Relaxed structures: GaBAs2

Films of GaBAs2 with (11-20) faces were cut to different thicknesses. Each has the bulk's composition, and bare surfaces. Indices refer to the conventional cell of the ordered crystal (R3m). On the cubic axes of the simpler crystal in which B and Ga aren't told apart, (11-20) is of the type {110}. The in-plane lattice was held at the bulk's, and all atoms relaxed.

The (11-20) surface of GaBAs2 (R3m), 3.7 Å film, relaxed in PBE (GPAW):
8
Lattice="6.584 0.0025 0 -2.1226 6.1133 0 0 0 14.8645" pbc="T T F"
As -0.647 5.359 6.068
As 3.281 2.054 6.658
B 3.069 0.041 7.088
Ga 5.397 3.25 7.23
Ga 6.458 0.194 7.634
B 2.008 3.097 7.777
As 2.22 5.111 8.207
As 0.414 2.302 8.797

The (11-20) surface of GaBAs2 (R3m), 7.5 Å film, relaxed in PBE (GPAW):
16
Lattice="6.584 0.0025 0 -2.1226 6.1133 0 0 0 18.5936" pbc="T T F"
As -0.705 5.521 5.972
As 3.097 2.148 6.639
Ga 5.346 3.261 6.82
B 3.053 0.07 7.022
Ga -2.016 6.011 8.092
As 0.292 2.299 8.449
B 2.26 2.997 8.44
As 2.165 5.211 8.372
As -0.769 5.356 10.145
As 3.226 2.154 10.222
B 1.199 6.054 10.154
Ga -0.955 2.955 10.502
B 1.992 3.126 11.571
Ga 6.407 0.204 11.773
As 2.036 5.205 11.954
As 0.356 2.464 12.621

The (11-20) surface of GaBAs2 (R3m), 11.2 Å film, relaxed in PBE (GPAW):
24
Lattice="6.584 0.0025 0 -2.1226 6.1133 0 0 0 22.3227" pbc="T T F"
As -0.679 5.576 5.955
As 3.096 2.171 6.707
Ga 5.34 3.313 6.76
B 3.048 0.089 7.082
Ga -2.032 6.045 8.067
As 0.277 2.323 8.35
B 2.234 2.997 8.513
As 2.152 5.223 8.454
As -0.815 5.372 10.093
B 1.159 6.063 10.248
As 3.163 2.19 10.288
Ga 5.525 2.974 10.292
As 2.102 5.246 12.034
Ga 4.464 6.03 12.031
B 2.22 3.007 12.075
As 0.246 2.316 12.229
B 1.173 6.054 13.81
As 3.214 2.166 13.869
As -0.784 5.38 13.973
Ga -0.97 2.988 14.256
B 1.986 3.145 15.24
Ga 6.401 0.256 15.562
As 2.035 5.228 15.615
As 0.382 2.519 16.367

The (11-20) surface of GaBAs2 (R3m), 14.9 Å film, relaxed in PBE (GPAW):
32
Lattice="6.584 0.0025 0 -2.1226 6.1133 0 0 0 26.0517" pbc="T T F"
As -0.652 5.604 5.949
As 3.099 2.187 6.738
Ga 5.342 3.342 6.74
B 3.058 0.101 7.11
Ga -2.025 6.06 8.059
As 0.28 2.338 8.311
B 2.234 3.005 8.55
As 2.155 5.235 8.501
As -0.822 5.384 10.085
Ga 5.508 2.987 10.226
As 3.156 2.2 10.339
B 1.15 6.074 10.309
Ga 4.445 6.059 12
As 0.229 2.326 12.138
B 2.199 3.001 12.141
As 2.092 5.251 12.107
As 3.154 2.195 13.945
As -0.833 5.382 13.914
B 1.137 6.057 13.91
Ga 5.506 3.003 14.051
B 2.211 3.017 15.743
As 2.095 5.257 15.713
Ga 4.447 6.044 15.826
As 0.239 2.328 15.967
B 1.172 6.062 17.502
As 3.216 2.179 17.551
As -0.781 5.395 17.741
Ga -0.964 3.003 17.993
B 1.997 3.157 18.942
Ga 6.403 0.285 19.311
As 2.037 5.244 19.313
As 0.409 2.547 20.103
